Relaxed structures: In2GaAlAs4

In In2GaAlAs4, a fraction x of the As atoms was replaced by P. Every composition used one cell of 8 atoms with 4 of these sites, and the atoms and the lattice relaxed.

In2GaAlAs3P (Cm), relaxed in PBEsol:
{"group": "Cm", "cell": {"a": 13.639, "b": 4.118, "c": 7.122, "beta": 99.88}, "sites": [["Al", "2a", 0.313, 0, 0.4418], ["As", "2a", 0.2412, 0, 0.7334], ["As", "2a", 0.2584, 0.5, 0.2649], ["As", "2a", 0.4961, 0, 0.514], ["Ga", "2a", 0.0587, 0, 0.69], ["In", "2a", 0.063, 0.5, 0.1861], ["In", "2a", 0.3152, 0.5, 0.9322], ["P", "2a", 0.0043, 0, 0.9877]]}

In2GaAlAsP3 (Cm), relaxed in PBEsol:
{"group": "Cm", "cell": {"a": 13.39, "b": 4.041, "c": 6.997, "beta": 99.84}, "sites": [["Al", "2a", 0.1909, 0.5, 0.5598], ["As", "2a", 0.0046, 0.5, 0.4856], ["Ga", "2a", 0.4372, 0.5, 0.3099], ["In", "2a", 0.1881, 0, 0.0688], ["In", "2a", 0.4338, 0, 0.8114], ["P", "2a", 0.2411, 0, 0.7347], ["P", "2a", 0.2583, 0.5, 0.267], ["P", "2a", 0.4958, 0.5, 0.0128]]}
